Relaxed structures: TiTaMo4

Biaxial strain was applied to TiTaMo4 in the (001) plane. Positive strain is tensile. Indices refer to the conventional cell of the ordered crystal (P2/m). On the hexagonal axes of the simpler crystal in which Ti and Ta aren't told apart, (001) is of the type {10-10}. The atoms and the rest of the lattice relaxed, so that the only stress is the imposed one.

TiTaMo4 (P2/m), relaxed in r2SCAN (VASP):
{"group": "P2/m", "cell": {"a": 2.807, "b": 4.454, "c": 7.709, "beta": 90.03}, "sites": [["Mo", "2m", 0.1551, 0, 0.331], ["Mo", "2n", 0.1504, 0.5, 0.8358], ["Ta", "1h", 0.5, 0.5, 0.5], ["Ti", "1d", 0.5, 0, 0]]}

TiTaMo4 (P2/m), relaxed in PBE (VASP):
{"group": "P2/m", "cell": {"a": 2.808, "b": 4.468, "c": 7.738, "beta": 90.03}, "sites": [["Mo", "2m", 0.1562, 0, 0.3308], ["Mo", "2n", 0.1525, 0.5, 0.836], ["Ta", "1h", 0.5, 0.5, 0.5], ["Ti", "1d", 0.5, 0, 0]]}

TiTaMo4 (P2/m), relaxed in LDA (SIESTA):
{"group": "P2/m", "cell": {"a": 2.764, "b": 4.394, "c": 7.608, "beta": 90.07}, "sites": [["Mo", "2m", 0.1587, 0, 0.3307], ["Mo", "2n", 0.1554, 0.5, 0.836], ["Ta", "1h", 0.5, 0.5, 0.5], ["Ti", "1d", 0.5, 0, 0]]}

TiTaMo4 (P2/m), -1.5% biaxial strain in the (001) plane, relaxed in r2SCAN (VASP):
{"group": "P2/m", "cell": {"a": 2.765, "b": 4.387, "c": 7.839, "beta": 90.32}, "sites": [["Mo", "2m", 0.1555, 0, 0.3302], ["Mo", "2n", 0.1503, 0.5, 0.8358], ["Ta", "1h", 0.5, 0.5, 0.5], ["Ti", "1d", 0.5, 0, 0]]}

TiTaMo4 (P2/m), -1.5% biaxial strain in the (001) plane, relaxed in PBE (VASP):
{"group": "P2/m", "cell": {"a": 2.766, "b": 4.401, "c": 7.866, "beta": 90.33}, "sites": [["Mo", "2m", 0.1561, 0, 0.3299], ["Mo", "2n", 0.1526, 0.5, 0.836], ["Ta", "1h", 0.5, 0.5, 0.5], ["Ti", "1d", 0.5, 0, 0]]}

TiTaMo4 (P2/m), -1.5% biaxial strain in the (001) plane, relaxed in LDA (SIESTA):
{"group": "P2/m", "cell": {"a": 2.722, "b": 4.328, "c": 7.739, "beta": 90.44}, "sites": [["Mo", "2m", 0.1578, 0, 0.33], ["Mo", "2n", 0.1557, 0.5, 0.8361], ["Ta", "1h", 0.5, 0.5, 0.5], ["Ti", "1d", 0.5, 0, 0]]}

TiTaMo4 (P2/m), -0.75% biaxial strain in the (001) plane, relaxed in r2SCAN (VASP):
{"group": "P2/m", "cell": {"a": 2.786, "b": 4.42, "c": 7.771, "beta": 90.14}, "sites": [["Mo", "2m", 0.1554, 0, 0.3306], ["Mo", "2n", 0.1502, 0.5, 0.8358], ["Ta", "1h", 0.5, 0.5, 0.5], ["Ti", "1d", 0.5, 0, 0]]}

TiTaMo4 (P2/m), -0.75% biaxial strain in the (001) plane, relaxed in PBE (VASP):
{"group": "P2/m", "cell": {"a": 2.787, "b": 4.435, "c": 7.8, "beta": 90.16}, "sites": [["Mo", "2m", 0.1563, 0, 0.3303], ["Mo", "2n", 0.1524, 0.5, 0.836], ["Ta", "1h", 0.5, 0.5, 0.5], ["Ti", "1d", 0.5, 0, 0]]}

TiTaMo4 (P2/m), -0.75% biaxial strain in the (001) plane, relaxed in LDA (SIESTA):
{"group": "P2/m", "cell": {"a": 2.742, "b": 4.361, "c": 7.67, "beta": 90.21}, "sites": [["Mo", "2m", 0.1584, 0, 0.3304], ["Mo", "2n", 0.1554, 0.5, 0.836], ["Ta", "1h", 0.5, 0.5, 0.5], ["Ti", "1d", 0.5, 0, 0]]}

TiTaMo4 (P2/m), +0.75% biaxial strain in the (001) plane, relaxed in r2SCAN (VASP):
{"group": "P2/m", "cell": {"a": 2.828, "b": 4.487, "c": 7.652, "beta": 90.04}, "sites": [["Mo", "2m", 0.1546, 0, 0.6686], ["Mo", "2n", 0.1508, 0.5, 0.1642], ["Ta", "1h", 0.5, 0.5, 0.5], ["Ti", "1d", 0.5, 0, 0]]}

TiTaMo4 (P2/m), +0.75% biaxial strain in the (001) plane, relaxed in PBE (VASP):
{"group": "P2/m", "cell": {"a": 2.829, "b": 4.502, "c": 7.68, "beta": 90.04}, "sites": [["Mo", "2m", 0.156, 0, 0.6688], ["Mo", "2n", 0.1528, 0.5, 0.164], ["Ta", "1h", 0.5, 0.5, 0.5], ["Ti", "1d", 0.5, 0, 0]]}

TiTaMo4 (P2/m), +0.75% biaxial strain in the (001) plane, relaxed in LDA (SIESTA):
{"group": "P2/m", "cell": {"a": 2.784, "b": 4.427, "c": 7.551, "beta": 90.02}, "sites": [["Mo", "2m", 0.1585, 0, 0.669], ["Mo", "2n", 0.1557, 0.5, 0.1641], ["Ta", "1h", 0.5, 0.5, 0.5], ["Ti", "1d", 0.5, 0, 0]]}

TiTaMo4 (P2/m), +1.5% biaxial strain in the (001) plane, relaxed in r2SCAN (VASP):
{"group": "P2/m", "cell": {"a": 2.849, "b": 4.521, "c": 7.598, "beta": 90.08}, "sites": [["Mo", "2m", 0.1541, 0, 0.6682], ["Mo", "2n", 0.1513, 0.5, 0.1643], ["Ta", "1h", 0.5, 0.5, 0.5], ["Ti", "1d", 0.5, 0, 0]]}

TiTaMo4 (P2/m), +1.5% biaxial strain in the (001) plane, relaxed in PBE (VASP):
{"group": "P2/m", "cell": {"a": 2.85, "b": 4.535, "c": 7.626, "beta": 90.09}, "sites": [["Mo", "2m", 0.1556, 0, 0.6685], ["Mo", "2n", 0.1531, 0.5, 0.164], ["Ta", "1h", 0.5, 0.5, 0.5], ["Ti", "1d", 0.5, 0, 0]]}

TiTaMo4 (P2/m), +1.5% biaxial strain in the (001) plane, relaxed in LDA (SIESTA):
{"group": "P2/m", "cell": {"a": 2.805, "b": 4.46, "c": 7.498, "beta": 90.08}, "sites": [["Mo", "2m", 0.1582, 0, 0.6687], ["Mo", "2n", 0.156, 0.5, 0.1641], ["Ta", "1h", 0.5, 0.5, 0.5], ["Ti", "1d", 0.5, 0, 0]]}

TiTaMo4 (P2/m), +1.5% biaxial strain in the (001) plane, other dimensions held, relaxed in r2SCAN (VASP):
{"group": "P2/m", "cell": {"a": 2.849, "b": 4.521, "c": 7.71, "beta": 90.03}, "sites": [["Mo", "2m", 0.1538, 0, 0.3318], ["Mo", "2n", 0.1497, 0.5, 0.8356], ["Ta", "1h", 0.5, 0.5, 0.5], ["Ti", "1d", 0.5, 0, 0]]}

TiTaMo4 (P2/m), +1.5% biaxial strain in the (001) plane, other dimensions held, relaxed in PBE (VASP):
{"group": "P2/m", "cell": {"a": 2.85, "b": 4.535, "c": 7.738, "beta": 90.03}, "sites": [["Mo", "2m", 0.1552, 0, 0.3315], ["Mo", "2n", 0.1517, 0.5, 0.8358], ["Ta", "1h", 0.5, 0.5, 0.5], ["Ti", "1d", 0.5, 0, 0]]}

TiTaMo4 (P2/m), +1.5% biaxial strain in the (001) plane, other dimensions held, relaxed in LDA (SIESTA):
{"group": "P2/m", "cell": {"a": 2.805, "b": 4.46, "c": 7.608, "beta": 90.06}, "sites": [["Mo", "2m", 0.1577, 0, 0.3313], ["Mo", "2n", 0.1546, 0.5, 0.8357], ["Ta", "1h", 0.5, 0.5, 0.5], ["Ti", "1d", 0.5, 0, 0]]}
